Computed properties of HfZrSe2Te2 (P3m1)

The starting structure is that of ZrSe2 (P-3m1), with 1/2 of the Se replaced by Te and 1/2 of the Zr replaced by Hf in one ordered arrangement.

How was it computed?
Structure relaxed by r2SCAN+D3(BJ) in our DFT code. Also run on that structure: LDA (VASP). Relaxed separately: PBE+D3(BJ) (our DFT code).

Computing times, on virtual CPUs of a shared Intel Xeon (Granite Rapids) server
Method | k-points | One run
r2SCAN+D3(BJ) (our DFT code) | 12×12×3 | 2.8 min on 2 CPUs
r2SCAN+D3(BJ) (VASP) | 12×12×3 | not given
PBE+D3(BJ) (our DFT code) | 12×12×3 | 1.8 min on 1 CPU
LDA (VASP) | 12×12×3 | not given
r2SCAN+D3(BJ)-ATM (our DFT code) | 12×12×3 | 2.7 min on 1 CPU
One run is the wall time to compute the 6-atom cell from scratch, at fixed geometry with those k-points, plus any analysis of its bands, orbitals and charges, which differs between methods.

The density of states is a broadened average over interpolated bands, and can be 20% or more from the value at the Fermi level itself.

Where are the atoms?
data_HfZrSe2Te2
_symmetry_space_group_name_H-M 'P3m1'
_symmetry_Int_Tables_number 156
_cell_length_a 3.876
_cell_length_b 3.876
_cell_length_c 12.992
_cell_angle_alpha 90
_cell_angle_beta 90
_cell_angle_gamma 120
loop_
_atom_site_label
_atom_site_fract_x
_atom_site_fract_y
_atom_site_fract_z
Se1 0.6667 0.3333 0.133
Se2 0.3333 0.6667 0.369
Zr1 0 0 0.0194
Te1 0.6667 0.3333 0.6212
Te2 0.3333 0.6667 0.8764
Hf1 0 0 0.481

What does the calculation predict?
Property | Method and value
Formation energy (eV/atom) | r2SCAN+D3(BJ) gives −1.288, PBE+D3(BJ) gives −1.088
Density of states within 0.4 eV of E_F (states/eV per atom) | r2SCAN+D3(BJ) gives 0.13, PBE+D3(BJ) gives 0.25, LDA gives 0.23